Crystal record: PdPt3S4 (Fmmm)

PdPt3S4 was modelled from PtS (P42/mmc) by replacing 25% of the Pt by Pd in an ordered pattern.

Method
The geometry is from r2SCAN (VASP, 450 eV cutoff) under symmetry constraints. Single-point runs followed with the hybrid PBE0 (PySCF). Values from PBEsol (VASP) and the machine-learned potential MACE-MPA-0 follow a separate relaxation.

Computing times, on virtual CPUs of a shared Intel Xeon server
Method | k-points | One run
r2SCAN (VASP) | 5×5×5 | not given
PBEsol (VASP) | 5×5×5 | not given
r2SCAN+rVV10 (VASP) | 5×5×5 | not given
PBE0 (PySCF) | 3×3×3 | 1.9 h on 1 CPU
MACE-MPA-0 | n/a | under 1 s on 1 CPU
One run is the wall time to compute the 8-atom cell from scratch, at fixed geometry with those k-points, plus any analysis of its bands, orbitals and charges, which differs between methods.

The PBE0 k-mesh misses a band edge, which was reached by a step of 0.60 eV along the r2SCAN bands. Spin-orbit coupling is left out of the properties listed below, though the crystal holds Pt. The formation energy's elemental references include the S8 molecule.

Structure
The crystal is orthorhombic, Fmmm (No. 69), with a = 6.991 Å, b = 6.991 Å, c = 12.257 Å. Its sites are S 16n (0.249, 0, 0.1256); Pd 4b (0, 0, 1/2); Pt 4a (0, 0, 0), 8f (1/4, 1/4, 1/4). Pd has 4 S at 2.33 Å; Pt has 4 S at 2.32 Å.

Stability
At 0 K, PBEsol finds no imaginary vibration at the zone centre.

Properties
Property | r2SCAN | PBE0 | PBEsol | MACE-MPA-0
Band gap (eV) | 0.37 | 1.80 | 0.14 | n/a
Formation energy (eV/atom) | −0.529 | n/a | −0.445 | −0.433
Volume per atom (Å³) | 18.72 | n/a | 18.32 | 19.16
Bulk modulus (GPa) | 135 | n/a | 140 | 112
Harmonic-mean electron mass (m_e) | 0.802 | n/a | n/a | n/a
Harmonic-mean hole mass (m_e) | 0.48 | n/a | n/a | n/a
Shear modulus (GPa) | 32 | n/a | 30 | 27

In r2SCAN the gap is direct in this ordered cell; the valence edge is mainly Pt d; the conduction edge is mainly Pt d and Pd d.